Trigonal LaAgSeTe from first principles

The starting structure is that of CaTe (Fm-3m), with Ca replaced by equal parts of Ag and La and half of the Te replaced by Se in one ordered arrangement.

Method
The geometry is from PBE+D3(BJ) (GPAW, 500 eV cutoff) under symmetry constraints. Single-point runs followed with the hybrid HSE06@PBE (GPAW). Values from the machine-learned potential PET-MAD-S 1.6+D3(BJ) follow a separate relaxation.

Computing times, on virtual CPUs of a shared server
Method | k-points | One run
PBE+D3(BJ) (GPAW) | 8×8×8 | 7 min on 2 CPUs
r2SCAN+D3(BJ) (VASP) | 8×8×8 | not given
HSE06@PBE (GPAW) | 5×5×5 | 6.6 min on 2 CPUs
PET-MAD-S 1.6+D3(BJ) | n/a | under 1 s on 1 CPU
One run is the wall time to compute the 4-atom cell from scratch, at fixed geometry with those k-points, plus any analysis of its bands, orbitals and charges, which differs between methods.

A machine-learned potential finds that this structure, once disturbed, distorts and gains at least 72 meV per atom. Spin-orbit coupling is left out of the properties listed below, though the crystal holds Te. A review of the runs doubts the band gap, volume per atom, formation energy and highest phonon at Γ, as the cell's symmetry or starting geometry may have kept it from a lower structure.

Structure
The crystal is trigonal, R3m (No. 160, hexagonal axes), with a = 4.585 Å, c = 18.126 Å. Its sites are Se 3a (0, 0, 0.7431); Ag 3a (0, 0, 0.5140); Te 3a (0, 0, 0.2345); La 3a (0, 0, 0.0083). La has 3 Se at 2.92 and 3 Te at 3.28 Å; Ag has 3 Te at 2.82 Å.

Properties
Method | Band gap (eV) | Formation energy (eV/atom) | Volume per atom (Å³) | Highest TO phonon at Γ (cm⁻¹)
PBE+D3(BJ) | 1.56 | −1.083 | 27.50 | 146
HSE06@PBE | 2.41 | n/a | n/a | n/a
PET-MAD-S 1.6+D3(BJ) | n/a | −1.305 | 28.08 | 147

In PBE+D3(BJ) the gap is indirect; the valence edge is mainly Te p and Se p.

Stability
At 0 K, PBE+D3(BJ) finds no imaginary vibration at the zone centre, though local-orbital PBE+D3(BJ) in the program CP2K finds almost no stiffness against one strain.